Relaxed structures: Ti

The outermost plane of Ti on both faces of a (10-10) film of Ti was replaced by Al, Nb or Ta. The film has 8 atoms in its cell. They relaxed, at the in-plane lattice that an earlier step gave it.

A (10-10) film of Ti, about 11 Å thick, relaxed in PBE (Quantum ESPRESSO):
8
Lattice="4.5804 0 0 0 2.8312 0 0 0 22.2402" pbc="T T F"
Ti 2.29 1.416 6.668
Ti 0 1.416 7.837
Ti 2.29 0 9.084
Ti 0 1.416 10.494
Ti 2.29 1.416 11.746
Ti 0 0 13.156
Ti 2.29 1.416 14.403
Ti 0 1.416 15.573

A (10-10) film of Ti, about 11 Å thick, with Al for the outermost Ti, relaxed in PBE (Quantum ESPRESSO):
8
Lattice="4.5804 0 0 0 2.8312 0 0 0 21.8989" pbc="T T F"
Al 2.29 1.416 6.406
Ti 0 1.416 7.771
Ti 2.29 0 8.939
Ti 0 1.416 10.296
Ti 2.29 1.416 11.602
Ti 0 0 12.959
Ti 2.29 1.416 14.127
Al 0 1.416 15.493

A (10-10) film of Ti, about 11 Å thick, with Nb for the outermost Ti, relaxed in PBE (Quantum ESPRESSO):
8
Lattice="4.5804 0 0 0 2.8312 0 0 0 21.8989" pbc="T T F"
Nb 2.29 1.416 6.484
Ti 0 1.416 7.612
Ti 2.29 0 8.929
Ti 0 1.416 10.363
Ti 2.29 1.416 11.536
Ti 0 0 12.97
Ti 2.29 1.416 14.287
Nb 0 1.416 15.415

A (10-10) film of Ti, about 11 Å thick, with Ta for the outermost Ti, relaxed in PBE (Quantum ESPRESSO):
8
Lattice="4.5804 0 0 0 2.8312 0 0 0 21.8989" pbc="T T F"
Ta 2.29 1.416 6.483
Ti 0 1.416 7.628
Ti 2.29 0 8.914
Ti 0 1.416 10.37
Ti 2.29 1.416 11.529
Ti 0 0 12.984
Ti 2.29 1.416 14.271
Ta 0 1.416 15.416
